Relaxed structures: Ti2TaAlC2

The amount of Cd in Ti2TaAlC2 was varied, by putting it in place of one Al atom in cells of 48 and 24 atoms. In each cell the atoms and the lattice relaxed.

Ti2TaAlC2 (P-3m1), relaxed in HSEsol:
{"group": "P-3m1", "cell": {"a": 3.048, "c": 18.58}, "sites": [["Al", "2c", 0, 0, 0.253], ["C", "2d", "1/3", "2/3", 0.5685], ["C", "2d", "1/3", "2/3", 0.9322], ["Ta", "2d", "1/3", "2/3", 0.1319], ["Ti", "1a", 0, 0, 0], ["Ti", "1b", 0, 0, 0.5], ["Ti", "2d", "1/3", "2/3", 0.3743]]}

Cd substituting for Al in Ti2TaAlC2 (P-3m1), 12.5% Cd, relaxed in r2SCAN:
{"group": "P3m1", "cell": {"a": 6.169, "c": 18.806}, "sites": [["Al", "1a", 0, 0, 0.2523], ["Al", "3d", 0, 0.5, 0.2524], ["Al", "3d", 0.5017, 0.0033, 0.7487], ["C", "1b", "1/3", "2/3", 0.0692], ["C", "1b", "1/3", "2/3", 0.4301], ["C", "1c", "2/3", "1/3", 0.5669], ["C", "1c", "2/3", "1/3", 0.9325], ["C", "3d", 0.1669, 0.3337, 0.5679], ["C", "3d", 0.1671, 0.3343, 0.9331], ["C", "3d", 0.3333, 0.1666, 0.0694], ["C", "3d", 0.3333, 0.1667, 0.4303], ["Cd", "1a", 0, 0, 0.7448], ["Ta", "1b", "1/3", "2/3", 0.8692], ["Ta", "1c", "2/3", "1/3", 0.1325], ["Ta", "3d", 0.1667, 0.3334, 0.1327], ["Ta", "3d", 0.3334, 0.1667, 0.8709], ["Ti", "1a", 0, 0, 0.0014], ["Ti", "1a", 0, 0, 0.4987], ["Ti", "1b", "1/3", "2/3", 0.6246], ["Ti", "1c", "2/3", "1/3", 0.3729], ["Ti", "3d", 0.0006, 0.5003, 0.4983], ["Ti", "3d", 0.0012, 0.5006, 0.0015], ["Ti", "3d", 0.1666, 0.3331, 0.3729], ["Ti", "3d", 0.3364, 0.1682, 0.6236]]}

Cd substituting for Al in Ti2TaAlC2 (P-3m1), 12.5% Cd, relaxed in PBEsol:
{"group": "P3m1", "cell": {"a": 6.136, "c": 18.679}, "sites": [["Al", "1a", 0, 0, 0.2528], ["Al", "3d", 0.0001, 0.5001, 0.2529], ["Al", "3d", 0.5008, 0.0017, 0.748], ["C", "1b", "1/3", "2/3", 0.0689], ["C", "1b", "1/3", "2/3", 0.4304], ["C", "1c", "2/3", "1/3", 0.5666], ["C", "1c", "2/3", "1/3", 0.933], ["C", "3d", 0.1668, 0.3336, 0.5676], ["C", "3d", 0.1671, 0.3341, 0.9334], ["C", "3d", 0.3333, 0.1667, 0.4306], ["C", "3d", 0.3333, 0.1667, 0.069], ["Cd", "1a", 0, 0, 0.7448], ["Ta", "1b", "1/3", "2/3", 0.8695], ["Ta", "1c", "2/3", "1/3", 0.1323], ["Ta", "3d", 0.1667, 0.3334, 0.1324], ["Ta", "3d", 0.3336, 0.1668, 0.8708], ["Ti", "1a", 0, 0, 0.0013], ["Ti", "1a", 0, 0, 0.4988], ["Ti", "1b", "1/3", "2/3", 0.6243], ["Ti", "1c", "2/3", "1/3", 0.3734], ["Ti", "3d", 0.0005, 0.5003, 0.4985], ["Ti", "3d", 0.0009, 0.5005, 0.0014], ["Ti", "3d", 0.1666, 0.3332, 0.3734], ["Ti", "3d", 0.3361, 0.168, 0.6234]]}

Cd substituting for Al in Ti2TaAlC2 (P-3m1), 12.5% Cd, relaxed in HSE06:
{"group": "P3m1", "cell": {"a": 6.144, "c": 18.762}, "sites": [["Al", "1a", 0, 0, 0.2525], ["Al", "3d", 0, 0.5, 0.2526], ["Al", "3d", 0.5014, 0.0028, 0.7487], ["C", "1b", "1/3", "2/3", 0.0687], ["C", "1b", "1/3", "2/3", 0.4302], ["C", "1c", "2/3", "1/3", 0.5667], ["C", "1c", "2/3", "1/3", 0.933], ["C", "3d", 0.1669, 0.3338, 0.5675], ["C", "3d", 0.1671, 0.3343, 0.9338], ["C", "3d", 0.3332, 0.1666, 0.069], ["C", "3d", 0.3333, 0.1667, 0.4303], ["Cd", "1a", 0, 0, 0.7446], ["Ta", "1b", "1/3", "2/3", 0.8695], ["Ta", "1c", "2/3", "1/3", 0.1324], ["Ta", "3d", 0.1667, 0.3335, 0.1327], ["Ta", "3d", 0.3333, 0.1667, 0.8712], ["Ti", "1a", 0, 0, 0.0015], ["Ti", "1a", 0, 0, 0.4984], ["Ti", "1b", "1/3", "2/3", 0.6239], ["Ti", "1c", "2/3", "1/3", 0.3732], ["Ti", "3d", 0.0006, 0.5003, 0.4981], ["Ti", "3d", 0.0015, 0.5007, 0.0018], ["Ti", "3d", 0.1666, 0.3332, 0.3732], ["Ti", "3d", 0.3363, 0.1681, 0.6229]]}

Cd substituting for Al in Ti2TaAlC2 (P-3m1), 12.5% Cd, relaxed in HSEsol:
{"group": "P3m1", "cell": {"a": 6.108, "c": 18.649}, "sites": [["Al", "1a", 0, 0, 0.2527], ["Al", "3d", 0.0001, 0.5001, 0.2528], ["Al", "3d", 0.5011, 0.0023, 0.7484], ["C", "1b", "1/3", "2/3", 0.0685], ["C", "1b", "1/3", "2/3", 0.4303], ["C", "1c", "2/3", "1/3", 0.5667], ["C", "1c", "2/3", "1/3", 0.9331], ["C", "3d", 0.1668, 0.3337, 0.5675], ["C", "3d", 0.1671, 0.3342, 0.9338], ["C", "3d", 0.3332, 0.1666, 0.0688], ["C", "3d", 0.3333, 0.1667, 0.4305], ["Cd", "1a", 0, 0, 0.7446], ["Ta", "1b", "1/3", "2/3", 0.8694], ["Ta", "1c", "2/3", "1/3", 0.1324], ["Ta", "3d", 0.1667, 0.3335, 0.1327], ["Ta", "3d", 0.3332, 0.1666, 0.8709], ["Ti", "1a", 0, 0, 0.0014], ["Ti", "1a", 0, 0, 0.4986], ["Ti", "1b", "1/3", "2/3", 0.6239], ["Ti", "1c", "2/3", "1/3", 0.3733], ["Ti", "3d", 0.0005, 0.5003, 0.4983], ["Ti", "3d", 0.0012, 0.5006, 0.0016], ["Ti", "3d", 0.1666, 0.3332, 0.3733], ["Ti", "3d", 0.3362, 0.1681, 0.6231]]}

Cd substituting for Al in Ti2TaAlC2 (P-3m1), 25% Cd, relaxed in r2SCAN:
24
Lattice="1.5433 -2.6731 0 1.5433 2.6731 0 0 0 37.814" pbc="T T T"
C 1.543 -0.891 1.231
Ta 1.543 0.891 2.42
Al 0 0 4.672
Ti 1.543 0.891 6.934
C 1.543 -0.891 8.014
Ti 0 0 9.291
C 1.543 0.891 10.603
Ti 1.543 -0.891 11.64
Cd 0 0 14.112
Ta 1.543 -0.891 16.622
C 1.543 0.891 17.774
Ti 0 0 19.066
C 1.543 -0.891 20.345
Ta 1.543 0.891 21.527
Al 0 0 23.781
Ti 1.543 0.891 26.05
C 1.543 -0.891 27.124
Ti 0 0 28.412
C 1.543 0.891 29.7
Ti 1.543 -0.891 30.773
Al 0 0 33.043
Ta 1.543 -0.891 35.293
C 1.543 0.891 36.482
Ti 0 0 37.764

Cd substituting for Al in Ti2TaAlC2 (P-3m1), 25% Cd, relaxed in PBEsol:
24
Lattice="1.5349 -2.6586 0 1.5349 2.6586 0 0 0 37.535" pbc="T T T"
C 1.535 -0.886 1.22
Ta 1.535 0.886 2.405
Al 0 0 4.654
Ti 1.535 0.886 6.901
C 1.535 -0.886 7.969
Ti 0 0 9.236
C 1.535 0.886 10.528
Ti 1.535 -0.886 11.561
Cd 0 0 14.005
Ta 1.535 -0.886 16.486
C 1.535 0.886 17.64
Ti 0 0 18.912
C 1.535 -0.886 20.177
Ta 1.535 0.886 21.354
Al 0 0 23.608
Ti 1.535 0.886 25.86
C 1.535 -0.886 26.924
Ti 0 0 28.198
C 1.535 0.886 29.473
Ti 1.535 -0.886 30.537
Al 0 0 32.79
Ta 1.535 -0.886 35.037
C 1.535 0.886 36.223
Ti 0 0 37.489

Cd substituting for Al in Ti2TaAlC2 (P-3m1), 25% Cd, relaxed in HSE06:
24
Lattice="1.5374 -2.6629 0 1.5374 2.6629 0 0 0 37.7401" pbc="T T T"
C 1.537 -0.888 1.215
Ta 1.537 0.888 2.405
Al 0 0 4.663
Ti 1.537 0.888 6.923
C 1.537 -0.888 7.995
Ti 0 0 9.262
C 1.537 0.888 10.57
Ti 1.537 -0.888 11.597
Cd 0 0 14.082
Ta 1.537 -0.888 16.607
C 1.537 0.888 17.761
Ti 0 0 19.041
C 1.537 -0.888 20.306
Ta 1.537 0.888 21.489
Al 0 0 23.745
Ti 1.537 0.888 26.012
C 1.537 -0.888 27.076
Ti 0 0 28.358
C 1.537 0.888 29.639
Ti 1.537 -0.888 30.702
Al 0 0 32.972
Ta 1.537 -0.888 35.227
C 1.537 0.888 36.417
Ti 0 0 37.686

Cd substituting for Al in Ti2TaAlC2 (P-3m1), 25% Cd, relaxed in HSEsol:
24
Lattice="1.5282 -2.6468 0 1.5282 2.6468 0 0 0 37.4907" pbc="T T T"
C 1.528 -0.882 1.211
Ta 1.528 0.882 2.398
Al 0 0 4.646
Ti 1.528 0.882 6.89
C 1.528 -0.882 7.957
Ti 0 0 9.217
C 1.528 0.882 10.513
Ti 1.528 -0.882 11.538
Cd 0 0 13.986
Ta 1.528 -0.882 16.477
C 1.528 0.882 17.631
Ti 0 0 18.899
C 1.528 -0.882 20.155
Ta 1.528 0.882 21.336
Al 0 0 23.582
Ti 1.528 0.882 25.834
C 1.528 -0.882 26.893
Ti 0 0 28.166
C 1.528 0.882 29.438
Ti 1.528 -0.882 30.496
Al 0 0 32.75
Ta 1.528 -0.882 34.996
C 1.528 0.882 36.183
Ti 0 0 37.442
